Relaxed structures: IrAl3

The amount of Mo in IrAl3 was varied, by putting it in place of one Ir atom in cells of 32 and 16 atoms. In each cell the atoms and the lattice relaxed.

IrAl3 (P63/mmc), relaxed in HISS+SOC (our DFT code):
{"group": "P6_3/mmc", "cell": {"a": 4.247, "c": 7.692}, "sites": [["Al", "2b", 0, 0, 0.25], ["Al", "4f", "1/3", "2/3", 0.5798], ["Ir", "2c", "1/3", "2/3", 0.25]]}

Mo substituting for Ir in IrAl3 (P63/mmc), 12.5% Mo, relaxed in r2SCAN (our DFT code):
{"group": "P-6m2", "cell": {"a": 8.545, "c": 7.826}, "sites": [["Al", "1c", "1/3", "2/3", 0], ["Al", "1d", "1/3", "2/3", 0.5], ["Al", "2g", 0, 0, 0.3299], ["Al", "2i", "2/3", "1/3", 0.1691], ["Al", "3j", 0.3336, 0.1668, 0], ["Al", "3k", 0.3322, 0.1661, 0.5], ["Al", "6n", 0.1684, 0.3368, 0.1712], ["Al", "6n", 0.5041, 0.0083, 0.3304], ["Ir", "1a", 0, 0, 0], ["Ir", "3j", 0.0036, 0.5018, 0], ["Ir", "3k", 0.1658, 0.3316, 0.5], ["Mo", "1f", "2/3", "1/3", 0.5]]}

Mo substituting for Ir in IrAl3 (P63/mmc), 12.5% Mo, relaxed in PBEsol (our DFT code):
{"group": "P-6m2", "cell": {"a": 8.54, "c": 7.812}, "sites": [["Al", "1e", "2/3", "1/3", 0], ["Al", "1f", "2/3", "1/3", 0.5], ["Al", "2g", 0, 0, 0.1692], ["Al", "2h", "1/3", "2/3", 0.3294], ["Al", "3j", 0.1666, 0.3332, 0], ["Al", "3k", 0.1673, 0.3346, 0.5], ["Al", "6n", 0.3252, 0.1626, 0.3301], ["Al", "6n", 0.5018, 0.0036, 0.1718], ["Ir", "1c", "1/3", "2/3", 0], ["Ir", "3j", 0.3368, 0.1684, 0], ["Ir", "3k", 0.0017, 0.5008, 0.5], ["Mo", "1b", 0, 0, 0.5]]}

Mo substituting for Ir in IrAl3 (P63/mmc), 12.5% Mo, relaxed in TM (VASP):
{"group": "P-6m2", "cell": {"a": 8.52, "c": 7.787}, "sites": [["Al", "1e", "2/3", "1/3", 0], ["Al", "1f", "2/3", "1/3", 0.5], ["Al", "2g", 0, 0, 0.3314], ["Al", "2h", "1/3", "2/3", 0.1704], ["Al", "3j", 0.1674, 0.3349, 0], ["Al", "3k", 0.1665, 0.333, 0.5], ["Al", "6n", 0.326, 0.163, 0.1699], ["Al", "6n", 0.5017, 0.0033, 0.3287], ["Ir", "1d", "1/3", "2/3", 0.5], ["Ir", "3j", 0.0016, 0.5008, 0], ["Ir", "3k", 0.3367, 0.1683, 0.5], ["Mo", "1a", 0, 0, 0]]}

Mo substituting for Ir in IrAl3 (P63/mmc), 12.5% Mo, relaxed in r2SCAN+SOC (our DFT code):
{"group": "P-6m2", "cell": {"a": 8.543, "c": 7.821}, "sites": [["Al", "1e", "2/3", "1/3", 0], ["Al", "1f", "2/3", "1/3", 0.5], ["Al", "2g", 0, 0, 0.331], ["Al", "2h", "1/3", "2/3", 0.17], ["Al", "3j", 0.1672, 0.3345, 0], ["Al", "3k", 0.1665, 0.3331, 0.5], ["Al", "6n", 0.325, 0.1625, 0.1695], ["Al", "6n", 0.5018, 0.0035, 0.3288], ["Ir", "1d", "1/3", "2/3", 0.5], ["Ir", "3j", 0.0018, 0.5009, 0], ["Ir", "3k", 0.337, 0.1685, 0.5], ["Mo", "1a", 0, 0, 0]]}

Mo substituting for Ir in IrAl3 (P63/mmc), 12.5% Mo, relaxed in HSE06 (our DFT code):
{"group": "P-6m2", "cell": {"a": 8.529, "c": 7.812}, "sites": [["Al", "1a", 0, 0, 0], ["Al", "1b", 0, 0, 0.5], ["Al", "2h", "1/3", "2/3", 0.1696], ["Al", "2i", "2/3", "1/3", 0.3293], ["Al", "3j", 0.0001, 0.5001, 0], ["Al", "3k", 0.5005, 0.001, 0.5], ["Al", "6n", 0.1709, 0.3418, 0.3299], ["Al", "6n", 0.3296, 0.1648, 0.1719], ["Ir", "1e", "2/3", "1/3", 0], ["Ir", "3j", 0.1648, 0.3297, 0], ["Ir", "3k", 0.3352, 0.1676, 0.5], ["Mo", "1d", "1/3", "2/3", 0.5]]}

Mo substituting for Ir in IrAl3 (P63/mmc), 12.5% Mo, relaxed in HISS+SOC (our DFT code):
{"group": "P-6m2", "cell": {"a": 8.497, "c": 7.782}, "sites": [["Al", "1c", "1/3", "2/3", 0], ["Al", "1d", "1/3", "2/3", 0.5], ["Al", "2g", 0, 0, 0.1704], ["Al", "2i", "2/3", "1/3", 0.3304], ["Al", "3j", 0.3324, 0.1662, 0], ["Al", "3k", 0.3335, 0.1667, 0.5], ["Al", "6n", 0.1685, 0.337, 0.3282], ["Al", "6n", 0.5042, 0.0085, 0.1699], ["Ir", "1b", 0, 0, 0.5], ["Ir", "3j", 0.1657, 0.3315, 0], ["Ir", "3k", 0.0037, 0.5019, 0.5], ["Mo", "1e", "2/3", "1/3", 0]]}

Mo substituting for Ir in IrAl3 (P63/mmc), 25% Mo, relaxed in r2SCAN (our DFT code):
16
Lattice="4.2647 0 0 -2.1323 3.6933 0 0 0 15.8684" pbc="T T T"
Al 2.132 1.231 0.595
Al 0 0 1.984
Mo 0 2.462 1.984
Al 2.132 1.231 3.372
Al 0 2.462 4.628
Al 0 0 5.987
Ir 2.132 1.231 6.068
Al 0 2.462 7.32
Al 2.132 1.231 8.592
Al 0 0 9.918
Ir 0 2.462 9.918
Al 2.132 1.231 11.244
Al 0 2.462 12.516
Al 0 0 13.848
Ir 2.132 1.231 13.768
Al 0 2.462 15.207

Mo substituting for Ir in IrAl3 (P63/mmc), 25% Mo, relaxed in PBEsol (our DFT code):
16
Lattice="4.2612 0 0 -2.1306 3.6903 0 0 0 15.8412" pbc="T T T"
Al 2.131 1.23 0.595
Al 0 0 1.98
Mo 0 2.46 1.98
Al 2.131 1.23 3.366
Al 0 2.46 4.614
Al 0 0 5.977
Ir 2.131 1.23 6.053
Al 0 2.46 7.31
Al 2.131 1.23 8.574
Al 0 0 9.901
Ir 0 2.46 9.901
Al 2.131 1.23 11.228
Al 0 2.46 12.492
Ir 2.131 1.23 13.749
Al 0 0 13.825
Al 0 2.46 15.187

Mo substituting for Ir in IrAl3 (P63/mmc), 25% Mo, relaxed in LDA (Quantum ESPRESSO):
16
Lattice="4.2298 0 0 -2.1149 3.6631 0 0 0 15.7287" pbc="T T T"
Al 2.115 1.221 0.593
Al 0 0 1.966
Mo 0 2.442 1.966
Al 2.115 1.221 3.34
Al 0 2.442 4.58
Al 0 0 5.933
Ir 2.115 1.221 6.009
Al 0 2.442 7.256
Al 2.115 1.221 8.514
Al 0 0 9.83
Ir 0 2.442 9.83
Al 2.115 1.221 11.147
Al 0 2.442 12.405
Al 0 0 13.727
Ir 2.115 1.221 13.651
Al 0 2.442 15.081

Mo substituting for Ir in IrAl3 (P63/mmc), 25% Mo, relaxed in TM (VASP):
16
Lattice="4.2524 0 0 -2.1262 3.6826 0 0 0 15.7819" pbc="T T T"
Al 2.126 1.228 0.586
Al 0 0 1.973
Mo 0 2.455 1.973
Al 2.126 1.228 3.359
Al 0 2.455 4.607
Al 0 0 5.954
Ir 2.126 1.228 6.028
Al 0 2.455 7.284
Al 2.126 1.228 8.544
Al 0 0 9.864
Ir 0 2.455 9.864
Al 2.126 1.228 11.183
Al 0 2.455 12.443
Ir 2.126 1.228 13.7
Al 0 0 13.773
Al 0 2.455 15.12

Mo substituting for Ir in IrAl3 (P63/mmc), 25% Mo, relaxed in r2SCAN+SOC (our DFT code):
16
Lattice="4.2637 0 0 -2.1319 3.6925 0 0 0 15.863" pbc="T T T"
Al 2.132 1.231 0.595
Al 0 0 1.983
Mo 0 2.462 1.983
Al 2.132 1.231 3.37
Al 0 2.462 4.626
Al 0 0 5.986
Ir 2.132 1.231 6.068
Al 0 2.462 7.316
Al 2.132 1.231 8.59
Al 0 0 9.914
Ir 0 2.462 9.914
Al 2.132 1.231 11.238
Al 0 2.462 12.513
Al 0 0 13.843
Ir 2.132 1.231 13.761
Al 0 2.462 15.203

Mo substituting for Ir in IrAl3 (P63/mmc), 25% Mo, relaxed in HSE06 (our DFT code):
16
Lattice="4.256 0 0 -2.128 3.6858 0 0 0 15.8432" pbc="T T T"
Al 2.128 1.229 0.587
Al 0 0 1.98
Mo 0 2.457 1.98
Al 2.128 1.229 3.374
Al 0 2.457 4.617
Al 0 0 5.979
Ir 2.128 1.229 6.058
Al 0 2.457 7.313
Al 2.128 1.229 8.574
Al 0 0 9.902
Ir 0 2.457 9.902
Al 2.128 1.229 11.23
Al 0 2.457 12.491
Ir 2.128 1.229 13.746
Al 0 0 13.825
Al 0 2.457 15.187

Mo substituting for Ir in IrAl3 (P63/mmc), 25% Mo, relaxed in HISS+SOC (our DFT code):
16
Lattice="4.2431 0 0 -2.1215 3.6746 0 0 0 15.7703" pbc="T T T"
Al 2.122 1.225 0.568
Al 0 0 1.971
Mo 0 2.45 1.971
Al 2.122 1.225 3.374
Al 0 2.45 4.605
Al 0 0 5.957
Ir 2.122 1.225 6.03
Al 0 2.45 7.28
Al 2.122 1.225 8.538
Al 0 0 9.856
Ir 0 2.45 9.856
Al 2.122 1.225 11.175
Al 0 2.45 12.433
Ir 2.122 1.225 13.683
Al 0 0 13.756
Al 0 2.45 15.108
